Computed properties of RhCu5 (C2/m)

The starting structure is a calculated one from the Alexandria database (agm003298902).

How was it computed?
VASP relaxed the cell in r2SCAN, with PBE PAW potentials (Cu, Rh_pv), a 500 eV cutoff, Gaussian smearing of 0.1 eV. That geometry also served for RPA@r2SCAN (VASP). A copy was also relaxed with PBEsol (GPAW) and the machine-learned potential PET-OMat-S.

Computing times, on virtual CPUs of a shared Intel Xeon server
Method | k-points | One run
r2SCAN (VASP) | 11×11×8 | not given
r2SCAN (GPAW) | 11×11×8 | 4.6 min on 8 CPUs
PBEsol (GPAW) | 11×11×8 | 90 s on 8 CPUs
TM (VASP) | 11×11×8 | not given
LAK (VASP) | 11×11×8 | not given
RPA@r2SCAN (VASP) | n/a | not given
PET-OMat-S | n/a | under 1 s on 1 CPU
One run is the wall time to compute the 6-atom cell from scratch, at fixed geometry with those k-points, plus any analysis of its bands, orbitals and charges, which differs between methods. The RPA's time for a cell covers about twenty starts of its program, on the primitive cell and several k-meshes, which count as one run.

The RPA's numerical error is about 5 meV per atom in a crystal with a clear gap and 15 in one without, or at times three times that, so it doesn't resolve smaller differences. The density of states is a broadened average over interpolated bands, and can be 20% or more from the value at the Fermi level itself.

Where are the atoms?
The crystal is monoclinic (C2/m). Its primitive cell in POSCAR format:
RhCu5
1.0
3.9962 -1.8319 0.0022
3.9962 1.8319 0.0022
-1.4861 0 4.9016
Cu Rh
5 1
Direct
0 0 0.5
0.3302 0.3302 0.6626
0.6698 0.6698 0.3374
0.3341 0.3341 0.1724
0.6659 0.6659 0.8276
0 0 0

What does the calculation predict?
Property | r2SCAN | PBEsol | RPA@r2SCAN | PET-OMat-S
Formation energy (eV/atom) | 0.015 | 0.030 | 0.005 | 0.018
Volume per atom (Å³) | 11.96 | 11.92 | n/a | 12.29
Bulk modulus (GPa) | n/a | n/a | n/a | 156
Density of states at E_F (states/eV per atom) | 0.44 | 0.52 | n/a | n/a

It has no band gap in r2SCAN, and the states at the Fermi level are mainly Cu d and Rh d.

What is known of its stability?
At 0 K, PET-OMat-S finds no imaginary vibration in a supercell of 48 atoms. In RPA@r2SCAN (VASP), at the r2SCAN geometry, another structure, of space group P4/mmm, lies 20 meV/atom higher.